Relaxed structures: CdZn2S2Se

One point defect at a time was put into CdZn2S2Se: S vacancy (next to 4 Zn); Se vacancy. The perfect cell has 48 atoms. Its lattice was held, and the atoms relaxed.

CdZn2S2Se (P63mc), relaxed in HSE06:
{"group": "P6_3mc", "cell": {"a": 4.002, "c": 19.749}, "sites": [["Cd", "2b", "1/3", "2/3", 0.9974], ["S", "2b", "1/3", "2/3", 0.4482], ["S", "2b", "1/3", "2/3", 0.7938], ["Se", "2b", "1/3", "2/3", 0.1313], ["Zn", "2b", "1/3", "2/3", 0.3294], ["Zn", "2b", "1/3", "2/3", 0.6749]]}

CdZn2S2Se (P63mc), relaxed in PBEsol:
{"group": "P6_3mc", "cell": {"a": 3.949, "c": 19.565}, "sites": [["Cd", "2b", "1/3", "2/3", 0.0022], ["S", "2b", "1/3", "2/3", 0.2062], ["S", "2b", "1/3", "2/3", 0.5525], ["Se", "2b", "1/3", "2/3", 0.8685], ["Zn", "2b", "1/3", "2/3", 0.3247], ["Zn", "2b", "1/3", "2/3", 0.6709]]}

CdZn2S2Se (P63mc), relaxed in r2SCAN:
{"group": "P6_3mc", "cell": {"a": 3.977, "c": 19.71}, "sites": [["Cd", "2b", "1/3", "2/3", 0.5021], ["S", "2b", "1/3", "2/3", 0.0527], ["S", "2b", "1/3", "2/3", 0.7064], ["Se", "2b", "1/3", "2/3", 0.3683], ["Zn", "2b", "1/3", "2/3", 0.1708], ["Zn", "2b", "1/3", "2/3", 0.8247]]}

CdZn2S2Se (P63mc), relaxed in r2SCAN+D4:
{"group": "P6_3mc", "cell": {"a": 3.96, "c": 19.648}, "sites": [["Cd", "2b", "1/3", "2/3", 0.998], ["S", "2b", "1/3", "2/3", 0.4472], ["S", "2b", "1/3", "2/3", 0.7936], ["Se", "2b", "1/3", "2/3", 0.1317], ["Zn", "2b", "1/3", "2/3", 0.3291], ["Zn", "2b", "1/3", "2/3", 0.6754]]}

A neutral S vacancy (next to 4 Zn) in CdZn2S2Se (P63mc), 48-atom cell, relaxed in HSE06:
47
Lattice="8.0039 0 0 -4.0019 6.9315 0 0 0 19.7487" pbc="T T T"
Cd 3.914 2.322 0.048
Cd -2.055 5.845 0.048
Se -0.134 2.387 2.554
Se 1.947 5.807 2.57
Se 3.776 2.289 2.71
Se -2.096 5.981 2.71
Zn 5.879 1.209 3.371
Zn 3.985 4.63 3.364
Zn -0.11 4.7 3.371
Zn 1.702 1.327 3.997
S 6.063 1.114 5.73
S 0.065 4.588 5.73
S 4.013 4.614 5.772
Zn 0.45 2.05 6.119
Zn 1.963 5.797 6.504
Zn 4.425 2.469 6.576
Zn -1.928 5.329 6.576
S 0.119 2.241 8.605
S 4.08 2.272 8.832
S -1.929 5.727 8.832
S 2.042 5.751 8.836
Cd 2.022 1.142 9.784
Cd 6.156 1.153 9.759
Cd 0.077 4.488 9.759
Cd 4.04 4.598 9.813
Se 2.014 1.147 12.424
Se 6.03 1.15 12.415
Se 0.017 4.599 12.415
Se 4.012 4.614 12.445
Zn 0.009 2.304 13.33
Zn 4.021 2.299 13.302
Zn -1.983 5.764 13.302
Zn 2.004 5.773 13.313
S 3.983 2.32 15.648
S -2.019 5.787 15.648
S -0.021 2.322 15.67
S 1.987 5.784 15.664
Zn 1.985 1.164 16.38
Zn 5.971 1.167 16.393
Zn -0.027 4.642 16.393
Zn 3.992 4.626 16.402
S 1.944 1.187 18.718
S 5.916 1.19 18.734
S -0.074 4.678 18.734
S 3.992 4.626 18.755
Cd -0.067 2.348 19.673
Cd 1.971 5.793 19.674

A neutral S vacancy (next to 4 Zn) in CdZn2S2Se (P63mc), 48-atom cell, relaxed in PBEsol:
47
Lattice="7.8979 0 0 -3.9489 6.8398 0 0 0 19.5651" pbc="T T T"
Cd 3.858 2.287 0.069
Cd -2.027 5.773 0.068
Se -0.112 2.343 2.543
Se 1.923 5.728 2.546
Se 3.712 2.246 2.703
Se -2.065 5.919 2.703
Zn 5.804 1.194 3.342
Zn -0.108 4.634 3.342
Zn 3.935 4.566 3.332
Zn 1.683 1.305 4.008
S 6 1.102 5.671
S 0.07 4.511 5.672
S 3.948 4.559 5.703
Zn 0.422 2.034 6.058
Zn 1.943 5.716 6.437
Zn 4.357 2.436 6.5
Zn -1.907 5.272 6.498
S 0.115 2.213 8.49
S 4.019 2.237 8.735
S -1.903 5.662 8.733
S 2.013 5.677 8.741
Cd 1.983 1.135 9.705
Cd 6.077 1.145 9.67
Cd 0.071 4.425 9.669
Cd 3.99 4.537 9.718
Se 1.987 1.133 12.316
Se 5.951 1.136 12.299
Se 0.017 4.537 12.299
Se 3.958 4.554 12.328
Zn 0.009 2.275 13.215
Zn 3.971 2.271 13.182
Zn -1.956 5.685 13.182
Zn 1.978 5.697 13.195
S -0.021 2.291 15.528
S 3.932 2.289 15.501
S -1.991 5.709 15.501
S 1.962 5.706 15.521
Zn 1.961 1.147 16.219
Zn 5.893 1.151 16.239
Zn -0.026 4.58 16.239
Zn 3.942 4.563 16.247
S 1.919 1.17 18.53
S 5.834 1.176 18.553
S -0.077 4.617 18.553
S 3.949 4.558 18.573
Cd -0.064 2.315 19.501
Cd 1.95 5.712 19.494

A neutral S vacancy (next to 4 Zn) in CdZn2S2Se (P63mc), 48-atom cell, relaxed in r2SCAN:
47
Lattice="7.9543 0 0 -3.9772 6.8886 0 0 0 19.7099" pbc="T T T"
Cd 3.889 2.306 0.068
Cd -2.042 5.811 0.068
Se -0.136 2.374 2.553
Se 1.931 5.773 2.57
Se 3.741 2.275 2.722
Se -2.089 5.954 2.722
Zn 5.838 1.205 3.369
Zn 3.957 4.603 3.365
Zn -0.114 4.673 3.369
Zn 1.68 1.325 4.019
S 6.032 1.108 5.712
S 0.067 4.554 5.712
S 3.984 4.587 5.756
Zn 0.455 2.032 6.095
Zn 1.951 5.762 6.488
Zn 4.41 2.46 6.559
Zn -1.915 5.283 6.559
S 0.125 2.223 8.553
S 4.054 2.253 8.796
S -1.914 5.694 8.796
S 2.029 5.716 8.803
Cd 6.127 1.15 9.745
Cd 0.078 4.451 9.745
Cd 2.006 1.138 9.778
Cd 4.018 4.568 9.798
Se 2 1.141 12.41
Se 5.992 1.144 12.396
Se 0.016 4.571 12.396
Se 3.986 4.587 12.426
Zn 0.007 2.291 13.313
Zn 3.997 2.287 13.282
Zn -1.971 5.727 13.282
Zn 1.991 5.738 13.294
S -0.021 2.308 15.638
S 3.959 2.305 15.612
S 1.975 5.747 15.63
S -2.006 5.751 15.612
Zn 1.974 1.156 16.342
Zn 5.933 1.16 16.357
Zn -0.027 4.613 16.357
Zn 3.969 4.596 16.366
S 1.935 1.178 18.663
S 5.876 1.183 18.681
S 3.974 4.593 18.703
S -0.076 4.651 18.681
Cd -0.064 2.332 19.639
Cd 1.963 5.755 19.64

A neutral S vacancy (next to 4 Zn) in CdZn2S2Se (P63mc), 48-atom cell, relaxed in r2SCAN+D4:
47
Lattice="7.9206 0 0 -3.9603 6.8594 0 0 0 19.6478" pbc="T T T"
Cd 3.873 2.293 0.075
Cd -2.03 5.788 0.075
Se -0.117 2.353 2.552
Se 1.926 5.747 2.558
Se 3.729 2.26 2.719
Se -2.073 5.928 2.719
Zn 5.822 1.198 3.359
Zn -0.107 4.646 3.359
Zn 3.94 4.584 3.353
Zn 1.691 1.309 4.027
S 6.01 1.106 5.695
S 0.066 4.53 5.695
S 3.96 4.572 5.733
Zn 0.455 2.023 6.088
Zn 4.37 2.443 6.525
Zn -1.912 5.282 6.525
Zn 1.941 5.738 6.464
S 0.122 2.215 8.523
S 4.028 2.243 8.76
S -1.909 5.678 8.76
S 2.017 5.694 8.773
Cd 6.095 1.15 9.713
Cd 0.071 4.435 9.713
Cd 1.993 1.135 9.756
Cd 4 4.549 9.763
Se 1.989 1.137 12.374
Se 5.964 1.141 12.354
Se 0.013 4.553 12.354
Se 3.967 4.568 12.383
Zn 3.979 2.279 13.241
Zn -1.965 5.702 13.241
Zn 0.004 2.283 13.272
Zn 1.981 5.715 13.252
S -0.022 2.298 15.589
S 3.942 2.296 15.563
S -1.998 5.726 15.563
S 1.967 5.723 15.581
Zn 1.966 1.151 16.288
Zn 5.909 1.155 16.306
Zn -0.027 4.593 16.306
Zn 3.953 4.576 16.315
S 1.93 1.172 18.601
S 5.853 1.179 18.622
S -0.076 4.629 18.622
S 3.963 4.571 18.644
Cd -0.06 2.32 19.585
Cd 1.957 5.728 19.577

A neutral Se vacancy in CdZn2S2Se (P63mc), 48-atom cell, relaxed in HSE06:
47
Lattice="8.0039 0 0 -4.0019 6.9315 0 0 0 19.7487" pbc="T T T"
Cd 0.242 2.456 0.824
Se 3.969 2.355 2.504
Se 2.019 5.734 2.504
Se -1.975 5.797 2.548
Zn 1.817 1.312 3.215
Zn 0.039 4.392 3.215
Zn 4.046 4.652 3.418
Zn 5.541 0.894 3.555
S 1.9 1.159 5.627
S -0.052 4.54 5.627
S 5.91 1.107 5.795
S 3.951 4.597 5.756
Zn -2.04 5.759 6.397
Zn -0.04 2.293 6.466
Zn 3.888 2.294 6.466
Zn 1.925 5.694 6.466
S -0.053 2.286 8.81
S 3.941 2.3 8.814
S 1.957 5.738 8.814
S -2.024 5.768 8.766
Cd 1.952 1.131 9.82
Cd 5.942 1.126 9.801
Cd -0.05 4.6 9.82
Cd 3.987 4.618 9.817
Se 2.02 1.165 12.471
Se 6.014 1.167 12.459
Se 0.013 4.641 12.471
Se 4.018 4.636 12.486
Zn 0.017 2.326 13.34
Zn 4.025 2.317 13.38
Zn -1.978 5.795 13.383
Zn 2.014 5.801 13.38
S 0.049 2.344 15.684
S 4.051 2.318 15.739
S -1.946 5.814 15.737
S 2.027 5.823 15.739
Zn 4.043 4.65 16.402
Zn 2.012 1.205 16.494
Zn 6.099 1.216 16.519
Zn 0.044 4.614 16.494
S 4.039 4.648 18.731
S 1.938 1.262 18.854
S 6.291 1.327 18.881
S 0.056 4.522 18.854
Cd 4.102 2.275 19.54
Cd 2.016 5.889 19.54
Cd -1.937 5.819 19.618

A neutral Se vacancy in CdZn2S2Se (P63mc), 48-atom cell, relaxed in PBEsol:
47
Lattice="7.8979 0 0 -3.9489 6.8398 0 0 0 19.5651" pbc="T T T"
Cd 0.264 2.438 0.888
Se 3.919 2.329 2.466
Se -1.942 5.724 2.522
Se 1.998 5.657 2.466
Zn 1.783 1.309 3.172
Zn 0.045 4.317 3.172
Zn 3.996 4.592 3.383
Zn 5.473 0.886 3.523
S 1.874 1.146 5.558
S -0.05 4.479 5.558
S 5.836 1.095 5.742
S 3.9 4.537 5.694
Zn -2.007 5.686 6.317
Zn -0.038 2.263 6.4
Zn 3.834 2.263 6.392
Zn 1.898 5.617 6.392
S -0.052 2.255 8.717
S 3.888 2.274 8.715
S -1.993 5.694 8.66
S 1.933 5.658 8.715
Cd 1.928 1.114 9.736
Cd 5.859 1.108 9.713
Cd -0.05 4.541 9.736
Cd 3.941 4.561 9.734
Se 5.931 1.15 12.346
Se 1.992 1.147 12.361
Se 0.01 4.58 12.361
Se 3.962 4.573 12.379
Zn 0.013 2.293 13.22
Zn 3.969 2.283 13.268
Zn -1.955 5.717 13.275
Zn 1.982 5.724 13.268
S 0.045 2.311 15.538
S 3.994 2.282 15.602
S -1.921 5.736 15.603
S 1.994 5.746 15.602
Zn 1.979 1.189 16.348
Zn 0.04 4.547 16.348
Zn 3.984 4.586 16.252
Zn 6.016 1.199 16.374
S 3.978 4.582 18.552
S 1.886 1.257 18.686
S 6.249 1.333 18.708
S 0.052 4.433 18.686
Cd 4.055 2.226 19.351
Cd -1.912 5.741 19.439
Cd 1.976 5.826 19.351

A neutral Se vacancy in CdZn2S2Se (P63mc), 48-atom cell, relaxed in r2SCAN:
47
Lattice="7.9543 0 0 -3.9772 6.8886 0 0 0 19.7099" pbc="T T T"
Cd 0.259 2.451 0.887
Se 3.949 2.342 2.496
Se 2.009 5.702 2.496
Se -1.962 5.761 2.542
Zn 1.8 1.311 3.202
Zn 0.042 4.356 3.202
Zn 4.021 4.623 3.411
Zn 5.495 0.882 3.557
S 1.886 1.153 5.603
S -0.052 4.51 5.603
S 3.926 4.568 5.735
S 5.873 1.1 5.779
Zn -0.04 2.279 6.446
Zn 3.86 2.28 6.445
Zn -2.026 5.724 6.37
Zn 1.911 5.656 6.445
S -2.011 5.733 8.723
S -0.056 2.269 8.774
S 3.912 2.287 8.777
S 1.944 5.697 8.777
Cd 1.937 1.121 9.811
Cd 5.899 1.115 9.788
Cd -0.054 4.57 9.811
Cd 3.965 4.591 9.809
Se 5.978 1.161 12.443
Se 2.01 1.158 12.457
Se 0.014 4.614 12.457
Se 3.995 4.608 12.474
Zn 0.018 2.312 13.321
Zn 4.002 2.302 13.366
Zn -1.965 5.76 13.372
Zn 2.001 5.767 13.366
S 0.049 2.33 15.65
S 4.026 2.301 15.711
S -1.932 5.778 15.711
S 2.013 5.789 15.711
Zn 4.017 4.621 16.371
Zn 1.997 1.2 16.467
Zn 6.064 1.21 16.491
Zn 0.044 4.582 16.467
S 4.011 4.617 18.682
S 1.909 1.265 18.812
S 6.281 1.335 18.836
S 0.056 4.473 18.812
Cd 4.083 2.248 19.496
Cd 1.995 5.864 19.496
Cd -1.922 5.784 19.578

A neutral Se vacancy in CdZn2S2Se (P63mc), 48-atom cell, relaxed in r2SCAN+D4:
47
Lattice="7.9206 0 0 -3.9603 6.8594 0 0 0 19.6478" pbc="T T T"
Cd 0.249 2.436 0.887
Se 3.93 2.335 2.486
Se -1.942 5.743 2.538
Se 2.003 5.674 2.486
Zn 1.773 1.323 3.187
Zn 0.047 4.312 3.187
Zn 4.013 4.609 3.397
Zn 5.472 0.879 3.542
S 1.876 1.149 5.58
S -0.051 4.488 5.58
S 3.91 4.55 5.714
S 5.849 1.096 5.759
Zn -2.015 5.702 6.342
Zn -0.041 2.268 6.426
Zn 3.843 2.271 6.419
Zn 1.903 5.631 6.419
S -0.057 2.259 8.746
S 3.895 2.279 8.745
S -2 5.71 8.688
S 1.936 5.671 8.745
Cd 1.929 1.116 9.782
Cd 5.871 1.108 9.758
Cd -0.054 4.551 9.782
Cd 3.952 4.573 9.779
Se 2.003 1.153 12.418
Se 5.954 1.156 12.403
Se 0.016 4.596 12.418
Se 3.979 4.589 12.436
Zn 0.019 2.303 13.278
Zn 3.986 2.292 13.328
Zn -1.955 5.736 13.333
Zn 1.994 5.744 13.328
S 0.05 2.321 15.6
S 4.01 2.29 15.666
S -1.923 5.755 15.665
S 2.004 5.766 15.666
Zn 4 4.601 16.32
Zn 1.988 1.195 16.418
Zn 6.04 1.206 16.442
Zn 0.044 4.562 16.418
S 3.991 4.596 18.624
S 1.894 1.26 18.755
S 6.26 1.333 18.781
S 0.053 4.448 18.755
Cd 4.064 2.235 19.438
Cd 1.983 5.84 19.438
Cd -1.917 5.758 19.525
